Computed properties of Hf4AgCu (P4/mmm)

This crystal was modelled from Hf4PdCu (P4/mmm) by replacing Pd by Ag.

How was it computed?
Our DFT code relaxed the cell in r2SCAN, with our DFT code's soft PAW datasets, plane waves to 500 eV, Gaussian smearing of 0.1 eV. A copy was also relaxed with the hybrid HSE06 (our DFT code).

Computing times, on virtual CPUs of a shared AMD EPYC server
Method | k-points | One run
r2SCAN (our DFT code) | 13×13×4 | 67 s on 1 CPU
LAK (VASP) | 13×13×4 | not given
TM (VASP) | 13×13×4 | not given
HSE06 (our DFT code) | 11×11×3 | 56 s on 8 CPUs
One run is the wall time to compute the 6-atom cell from scratch, at fixed geometry with those k-points, plus any analysis of its bands, orbitals and charges, which differs between methods.

The plasma energy is the unscreened one, from the bands' slopes on the Fermi surface, which was sampled on a fine grid of its own, and not on the k-mesh. It is not the plasmon's energy, which is shifted by transitions between bands. Among metals that have been measured, Drude fits to optical data mostly come within 10% of such values for simple and noble metals. They are up to about 40% lower for transition metals and their compounds, and lower still for strongly correlated ones. The mean over directions is a root mean square. Spin-orbit coupling can matter with Hf: in tests on metals with 5d elements, it lowered the plasma energy by 5% typically and 17% at most. The resistivity is only the part that phonons cause in a perfect, ordered crystal, by the Boltzmann equation with harmonic phonons and no thermal expansion. In tests, half of 74 compounds measured 1.1 to 2 times r2SCAN's value, or 1.2 to 2.1 times PBEsol's, in part from their defects. A quarter measured more, carbides often several times as much, and a few about a third less than was computed. Spin-orbit coupling is left out, and can matter with Hf: in tests with Ta, W, Re, Ir and Pt, leaving it out put the resistivity 4 to 36% low. The mean over directions is the inverse of the mean conductivity, and is near a polycrystal's value. HSE06 tends to make a metal's bands too wide and its moments too large, so a GGA is often nearer to measurement.

Where are the atoms?
The crystal is tetragonal (P4/mmm). Its primitive cell in POSCAR format:
Hf4AgCu
1.0
3.181 0 0
0 3.181 0
0 0 11.5586
Cu Ag Hf
1 1 4
Direct
0.5 0.5 0.5
0 0 0
0 0 0.3507
0 0 0.6493
0.5 0.5 0.1718
0.5 0.5 0.8282

What is known of its stability?
At 0 K, r2SCAN finds no imaginary vibration in a supercell of 192 atoms.

What does the calculation predict?
Method | Formation energy (eV/atom) | Volume per atom (Å³) | Resistivity from phonons at 300 K (mean over directions), in μΩ cm | Drude plasma energy (mean over directions), in eV
r2SCAN | −0.129 | 19.49 | 40.4 | 3.17
HSE06 | −0.123 | 19.91 | n/a | n/a

It has no band gap in r2SCAN. It has none in HSE06 either.